Crystal record: V6Cu6B (Fd-3m)

The starting structure is that of W6Ni6C (Fd-3m), with W replaced by V, Ni replaced by Cu, and C replaced by B.

VASP relaxed the atoms and the lattice in PBE, with PBE PAW potentials (B, V_pv, Cu), a 520 eV cutoff, Gaussian smearing of 0.1 eV and 4×4×4 k-points along the computed cell's own vectors. The spins are collinear and spin–orbit coupling is left out, so no moment has an orbital part. An atom's moment is the part within a sphere round it, so the atoms' moments needn't add up to the cell's.

Computing times, on virtual CPUs of a shared Intel Xeon server
Method | k-points | Work | Runs | Total CPU time
PBE (VASP) | 4×4×4 | 1 cell of 26 atoms, relaxed | 4 | 6.9 h
A total includes any relaxation, mostly from another method's geometry, and further runs for band edges, spin states, other properties or references, whose cells and meshes can differ.

The PBE formation energy is against the pure elements, each relaxed by the same method, and has no fitted corrections. In a test on known compounds, such values lay typically 0.05 eV per atom from measured enthalpies, and over 0.18 in one case of ten.

The crystal is cubic, Fd-3m (No. 227, origin choice 1), with a = 10.908 Å. These and the sites are of the conventional cell, and the computed one has 26 atoms.

Element | Site | Position | Spin moment in PBE (μB)
B | 8a | 0, 0, 0 | 0.00
V | 48f | 0, 0, 0.1934 | 0.00
Cu | 32e | 0.0861, 0.0861, 0.4139 | 0.00
Cu | 16d | 0.1250, 0.1250, 0.6250 | 0.00

Net spin moment of the 26-atom cell: PBE gives 0.01 μB
Formation energy: PBE gives 0.118 eV/atom
Volume: PBE gives 12.48 Å³ per atom

In PBE the state given has no atom with a moment of 0.1 μB or more, and no gap or one of under 0.1 eV. Its spins started with sizes of 2.5 μB on V. The crystal was first relaxed from a start with parallel spins, and two other patterns of signs were then tried at that geometry. Both ended with much the same moments as the first. An order that wasn't tried may lie lower. The relaxation kept the symmetry of the atoms and their starting spins. Any distortions of under 0.02 Å were then averaged out.

As the formation energy is positive, the crystal is unstable against its elements in this method.